Computed properties of In2GaAlP3Sb (Cm)

In2GaAlP3Sb was built from In3AlP3Sb (R3m; itself made from InP by substitution) by replacing 33.3% of the In by Ga in an ordered pattern.

How was it computed?
Structure relaxed by HSE06 in our DFT code. Relaxed separately: r2SCAN (our DFT code) and the machine-learned potential PET-OMAD-S.

Computing times, on virtual CPUs of a shared Intel Xeon server
Method | k-points | One run
HSE06 (our DFT code) | 5×5×5 | 6.9 min on 2 CPUs
r2SCAN (our DFT code) | 5×5×5 | 2.5 min on 2 CPUs
r2SCAN+D3(BJ) (VASP) | 5×5×5 | not given
HISS (our DFT code) | 3×3×3 | 4.3 min on 1 CPU
PET-OMAD-S | n/a | under 1 s on 1 CPU
One run is the wall time to compute the 8-atom cell from scratch, at fixed geometry with those k-points, plus any analysis of its bands, orbitals and charges, which differs between methods. Semilocal runs correct the energies, forces and stresses of HISS (our DFT code) for a coarse k-mesh, and a single run's time leaves them out.

Spin-orbit coupling is left out of the properties listed below, though the crystal holds Sb. The formation energy's elemental references include orthorhombic P.

Where are the atoms?
{"space_group": "Cm (No. 8)", "abc_angstrom": [8.29, 8.218, 5.871], "angles": [90, 90.05, 90], "sites": [["Al", "2a", 0.485, 0, 0.5133], ["P", "2a", 0.2505, 0, 0.271], ["P", "4b", 0.0007, 0.2501, 0.7306], ["Ga", "2a", 0.0128, 0, 0.509], ["In", "4b", 0.2509, 0.2396, 0.9869], ["Sb", "2a", 0.7486, 0, 0.2719]]}

What does the calculation predict?
Method | Band gap (eV) | Formation energy (eV/atom) | Volume per atom (Å³) | Bulk modulus (GPa)
HSE06 | 0.92 | −0.351 | 25.00 | n/a
r2SCAN | 0.61 | −0.369 | 25.02 | n/a
PET-OMAD-S | n/a | −0.225 | 24.72 | 63

In HSE06 the gap is direct. SG4 typically makes a semiconductor's gap 1.2 eV too narrow. SG4 in the program VASP disagrees on the band gap, giving 0.21 eV. All-electron WC in the program FLEUR disagrees on the band gap, giving 0.22 eV. The tight-binding model GFN1-xTB has no result, as it failed a test of convergence.

What is known of its stability?
At 0 K, HSE06 finds no imaginary vibration at the zone centre. Its HSE06 energy of mixing from In3AlP3Sb and Ga3AlP3Sb in the R3m structure is +12 meV/atom.